Crystal record: Pd3In2MnO8 (P-1)

The starting structure is that of Pd2BiO4 (P-1), with the Pd on one of its sites replaced by Mn, and Bi replaced by In.

Method
VASP relaxed the atoms and the lattice in PBE+U, with PBE PAW potentials (O, Mn_pv, Pd, In_d), a 520 eV cutoff, Gaussian smearing of 0.05 eV, U = 3.9 eV on Mn d and 5×5×4 k-points along the computed cell's own vectors. r2SCAN was run once at that geometry, with no U, from the same starting spins. The spins are collinear and spin–orbit coupling is left out, so no moment has an orbital part. An atom's moment is the part within a sphere round it, so the atoms' moments needn't add up to the cell's. In a test, such moments on V to Ni lay typically 0.2 to 0.4 μB from measured ordered moments. In a test, a search of spin orders like the one below ended with antiparallel spins for three in four known antiferromagnets, and with parallel ones for seven in eight ferromagnets.

Computing times, on virtual CPUs of a shared server
Method | k-points | Work | Runs | Total CPU time
PBE+U (VASP) | 5×5×4 | 1 cell of 14 atoms, relaxed | 7 | 5.4 h
r2SCAN (VASP) | 5×5×4 | 1 cell of 14 atoms, fixed geometry | 1 | 49 min
A total includes any relaxation, mostly from another method's geometry, and further runs for band edges, spin states, other properties or references, whose cells and meshes can differ.

The atoms moved far, or the cell changed much in shape, as it relaxed. So its bonds may not be those of the starting structure. In a metal, r2SCAN tends to overstate moments. The PBE+U formation energy is against the pure elements, each relaxed by the same method but with no U on Mn. It includes the fitted corrections of Wang et al. (2021) that the Materials Project uses: −0.687 eV for each O and −1.668 eV for each Mn. In a test on known compounds, such values lay typically 0.05 eV per atom from measured enthalpies, and over 0.18 in one case of ten. It doesn't show whether the crystal is stable against other compounds.

Structure
The crystal is triclinic, P-1 (No. 2), with a = 5.704 Å, b = 6.119 Å, c = 6.258 Å, α = 64.0°, β = 64.4°, γ = 66.6°. These and the sites are of the conventional cell, and the computed one has 14 atoms.

Element | Site | Position | Spin moment in PBE+U (μB) | Spin moment in r2SCAN (μB)
O | 2i | 0.2197, 0.2182, 0.2033 | −0.05 | −0.04
O | 2i | 0.0447, 0.2135, 0.6384 | −0.06 | −0.04
O | 2i | 0.5554, 0.2580, 0.6448 | 0.02 | 0.03
O | 2i | 0.7355, 0.3189, 0.0674 | 0.01 | 0.01
Mn | 1b | 0, 0, 1/2 | 3.99 | 3.81
Pd | 1a | 0, 0, 0 | −0.02 | −0.07
Pd | 1c | 0, 1/2, 0 | −0.03 | −0.03
Pd | 1d | 1/2, 0, 0 | −0.03 | −0.10
In | 2i | 0.3506, 0.4300, 0.3531 | 0.01 | 0.01

Results
Net spin moment of the 14-atom cell: PBE+U gives 3.90 μB, r2SCAN gives 3.69 μB
Formation energy: PBE+U gives −1.365 eV/atom
Volume: PBE+U gives 12.22 Å³ per atom

In PBE+U the state given has parallel spins, and no gap or one of under 0.1 eV. Its spins started with sizes of 5 μB on Mn. The crystal was first relaxed from a start with parallel spins, and two other patterns of signs were then tried at that geometry. The first state is the one given. The nearest other had antiparallel spins that cancel, and lay 1 meV per atom of Mn above it. So small a difference leaves the true order open. The relaxation kept the symmetry of the atoms and their starting spins. Any distortions of under 0.02 Å were then averaged out.